Relaxed structures: Nb8Ir

One point defect at a time was put into Nb8Ir: Ir vacancy; Nb-on-Ir antisite. The perfect cell has 36 atoms. Its lattice was held, and the atoms relaxed.

Nb8Ir (Fmmm), relaxed in PBEsol:
{"group": "Fmmm", "cell": {"a": 4.571, "b": 9.739, "c": 13.737}, "sites": [["Ir", "4a", 0, 0, 0], ["Nb", "8h", 0, 0.1649, 0.5], ["Nb", "8i", 0, 0, 0.3364], ["Nb", "16m", 0, 0.1648, 0.1653]]}

Nb8Ir (Fmmm), relaxed in r2SCAN+D3(BJ)-ATM:
{"group": "Fmmm", "cell": {"a": 4.598, "b": 9.791, "c": 13.793}, "sites": [["Ir", "4a", 0, 0, 0], ["Nb", "8h", 0, 0.1645, 0.5], ["Nb", "8i", 0, 0, 0.3364], ["Nb", "16m", 0, 0.1646, 0.1652]]}

A neutral Ir vacancy in Nb8Ir (Fmmm), 36-atom cell, relaxed in r2SCAN:
{"group": "Immm", "cell": {"a": 9.226, "b": 9.827, "c": 13.829}, "sites": [["Ir", "2b", 0, 0.5, 0.5], ["Ir", "4f", 0.2482, 0, 0.5], ["Nb", "4g", 0, 0.3428, 0], ["Nb", "4h", 0, 0.1645, 0.5], ["Nb", "4i", 0, 0, 0.3357], ["Nb", "4j", 0, 0.5, 0.1654], ["Nb", "8l", 0, 0.1604, 0.1598], ["Nb", "8l", 0, 0.3336, 0.3361], ["Nb", "8m", 0.2456, 0.5, 0.3346], ["Nb", "8n", 0.2458, 0.1611, 0], ["Nb", "16o", 0.25, 0.1661, 0.3356]]}

A neutral Ir vacancy in Nb8Ir (Fmmm), 36-atom cell, relaxed in PBEsol:
{"group": "Immm", "cell": {"a": 9.141, "b": 9.739, "c": 13.737}, "sites": [["Ir", "2b", 0, 0.5, 0.5], ["Ir", "4f", 0.248, 0, 0.5], ["Nb", "4g", 0, 0.3418, 0], ["Nb", "4h", 0, 0.1654, 0.5], ["Nb", "4i", 0, 0, 0.3357], ["Nb", "4j", 0, 0.5, 0.1651], ["Nb", "8l", 0, 0.1608, 0.1605], ["Nb", "8l", 0, 0.3334, 0.3356], ["Nb", "8m", 0.246, 0.5, 0.3346], ["Nb", "8n", 0.2459, 0.1615, 0], ["Nb", "16o", 0.25, 0.1662, 0.3353]]}

A neutral Ir vacancy in Nb8Ir (Fmmm), 36-atom cell, relaxed in r2SCAN+D3(BJ)-ATM:
{"group": "Immm", "cell": {"a": 9.197, "b": 9.791, "c": 13.793}, "sites": [["Ir", "2b", 0, 0.5, 0.5], ["Ir", "4f", 0.2481, 0, 0.5], ["Nb", "4g", 0, 0.3426, 0], ["Nb", "4h", 0, 0.1647, 0.5], ["Nb", "4i", 0, 0, 0.3358], ["Nb", "4j", 0, 0.5, 0.1653], ["Nb", "8l", 0, 0.1602, 0.1598], ["Nb", "8l", 0, 0.3335, 0.336], ["Nb", "8m", 0.2456, 0.5, 0.3347], ["Nb", "8n", 0.2455, 0.161, 0], ["Nb", "16o", 0.25, 0.1661, 0.3355]]}

A neutral Nb-on-Ir antisite in Nb8Ir (Fmmm), 36-atom cell, relaxed in r2SCAN:
{"group": "Immm", "cell": {"a": 9.226, "b": 9.827, "c": 13.829}, "sites": [["Ir", "2b", 0, 0.5, 0.5], ["Ir", "4f", 0.2498, 0, 0.5], ["Nb", "2a", 0, 0, 0], ["Nb", "4g", 0, 0.3375, 0], ["Nb", "4h", 0, 0.1656, 0.5], ["Nb", "4i", 0, 0, 0.3367], ["Nb", "4j", 0, 0.5, 0.1646], ["Nb", "8l", 0, 0.1659, 0.1666], ["Nb", "8l", 0, 0.3349, 0.3331], ["Nb", "8m", 0.2487, 0.5, 0.3354], ["Nb", "8n", 0.2464, 0.3336, 0.5], ["Nb", "16o", 0.2499, 0.3352, 0.1646]]}

A neutral Nb-on-Ir antisite in Nb8Ir (Fmmm), 36-atom cell, relaxed in PBEsol:
{"group": "Immm", "cell": {"a": 9.141, "b": 9.739, "c": 13.737}, "sites": [["Ir", "2b", 0, 0.5, 0.5], ["Ir", "4f", 0.2492, 0, 0.5], ["Nb", "2a", 0, 0, 0], ["Nb", "4g", 0, 0.337, 0], ["Nb", "4h", 0, 0.1662, 0.5], ["Nb", "4i", 0, 0, 0.3366], ["Nb", "4j", 0, 0.5, 0.164], ["Nb", "8l", 0, 0.1658, 0.1664], ["Nb", "8l", 0, 0.3347, 0.3327], ["Nb", "8m", 0.2482, 0.5, 0.3354], ["Nb", "8n", 0.2465, 0.3332, 0.5], ["Nb", "16o", 0.2499, 0.165, 0.3352]]}

A neutral Nb-on-Ir antisite in Nb8Ir (Fmmm), 36-atom cell, relaxed in r2SCAN+D3(BJ)-ATM:
{"group": "Immm", "cell": {"a": 9.197, "b": 9.791, "c": 13.793}, "sites": [["Ir", "2b", 0, 0.5, 0.5], ["Ir", "4f", 0.2497, 0, 0.5], ["Nb", "2a", 0, 0, 0], ["Nb", "4g", 0, 0.3373, 0], ["Nb", "4h", 0, 0.1658, 0.5], ["Nb", "4i", 0, 0, 0.3367], ["Nb", "4j", 0, 0.5, 0.1644], ["Nb", "8l", 0, 0.1658, 0.1666], ["Nb", "8l", 0, 0.3348, 0.333], ["Nb", "8m", 0.2486, 0.5, 0.3354], ["Nb", "8n", 0.2464, 0.3334, 0.5], ["Nb", "16o", 0.25, 0.3352, 0.1647]]}
